Relaxed structures: BaTiO3

In BaTiO3, one O atom in 18 (next to 2 Ti) was replaced by N, F or P. All runs used one cell of 30 atoms, in which the atoms and the lattice relaxed.

N substituting for O (next to 2 Ti) in BaTiO3 (Amm2), 1 in 18, spin-polarized, relaxed in PBE (Quantum ESPRESSO):
30
Lattice="-0.2174 5.8749 -3.9889 0.2174 -5.8749 -3.9889 -8.8699 3.2606 0" pbc="T T T"
Ti -0.02 -2.765 -6.004
O -1.328 -1.492 -6.029
Ti -2.993 0.243 -6
O -4.324 1.471 -5.989
O -1.507 1.478 -6.026
Ti -6.009 3.263 -5.968
O -7.317 4.488 -5.951
O -4.521 4.47 -5.995
O -7.36 1.627 -5.94
Ba 0.197 -5.81 -3.989
O -5.728 -2.845 -3.989
Ba -2.876 -2.746 -3.989
O -2.874 0.06 -3.989
Ba -0.065 0.073 -3.989
Ba -5.872 0.225 -3.989
N -8.756 0.259 -3.989
O -5.885 3.034 -3.989
Ba -3.092 3.1 -3.989
O -3.14 5.911 -3.989
O -8.964 6.104 -3.989
Ba -6.121 6.132 -3.989
Ti -0.02 -2.765 -1.974
Ti -2.993 0.243 -1.978
O -4.324 1.471 -1.989
O -1.507 1.478 -1.952
O -7.36 1.627 -2.038
Ti -6.009 3.263 -2.009
O -7.317 4.488 -2.027
O -4.521 4.47 -1.982
O -1.328 -1.492 -1.949

F substituting for O (next to 2 Ti) in BaTiO3 (Amm2), 1 in 18, relaxed in PBE (Quantum ESPRESSO):
30
Lattice="-0.0021 5.7151 -4.0633 0.0021 -5.7151 -4.0633 -8.5616 2.8607 0" pbc="T T T"
O -1.389 -1.518 -6.087
Ti -2.851 0.06 -6.094
O -7.168 1.343 -6.089
O -4.252 1.37 -6.095
O -1.416 1.38 -6.101
Ti -5.717 2.919 -6.097
O -7.144 4.238 -6.103
O -4.308 4.229 -6.1
Ti -0.004 2.89 -5.96
Ba 0 -5.704 -4.063
O -5.722 -2.89 -4.063
Ba -2.89 -2.85 -4.063
F -8.559 -0.04 -4.063
Ba -5.672 0.008 -4.063
O -2.837 -0.027 -4.063
Ba 0 -0.029 -4.063
O -5.727 2.832 -4.063
O -0.001 2.826 -4.063
Ba -2.908 2.864 -4.063
Ba -5.658 5.723 -4.063
O -2.835 5.682 -4.063
Ti -0.004 2.89 -2.166
O -1.389 -1.518 -2.04
Ti -2.851 0.06 -2.033
O -7.168 1.343 -2.038
O -4.252 1.37 -2.031
O -1.416 1.38 -2.025
Ti -5.717 2.919 -2.03
O -7.144 4.238 -2.023
O -4.308 4.229 -2.027

P substituting for O (next to 2 Ti) in BaTiO3 (Amm2), 1 in 18, spin-polarized, relaxed in PBE (Quantum ESPRESSO):
30
Lattice="-0.4089 5.9054 -4.3339 0.3769 -5.8619 -4.2707 -9.0042 3.5196 -0.05" pbc="T T T"
Ti -3.016 0.284 -6.795
O -1.365 -1.342 -6.671
O -7.467 1.901 -6.55
O -4.326 1.52 -6.516
Ti -6.272 3.512 -6.517
O -1.542 1.514 -6.346
O -4.662 4.649 -6.283
O -7.526 4.749 -6.315
Ti -0.395 3.125 -6.237
Ba -5.741 0.278 -4.546
Ba -3.29 3.155 -4.435
Ba -6.391 6.412 -4.374
Ba -2.972 -2.589 -4.308
Ba -0.236 0.194 -4.282
P -8.776 0.63 -4.347
O -6.045 3.099 -4.311
O -3.306 6.159 -4.326
O -9.196 6.425 -4.336
O -5.669 -2.487 -4.025
O -2.975 0.106 -4.011
Ti -6.157 3.327 -2.507
Ti -0.483 3.222 -2.384
O -7.375 4.623 -2.372
Ti -3.147 0.366 -2.199
O -1.569 1.591 -2.176
O -4.576 4.549 -2.224
O -4.454 1.623 -2.147
O -7.371 1.875 -2.002
O -1.239 -1.505 -1.911
Ba -8.914 3.526 -0.141
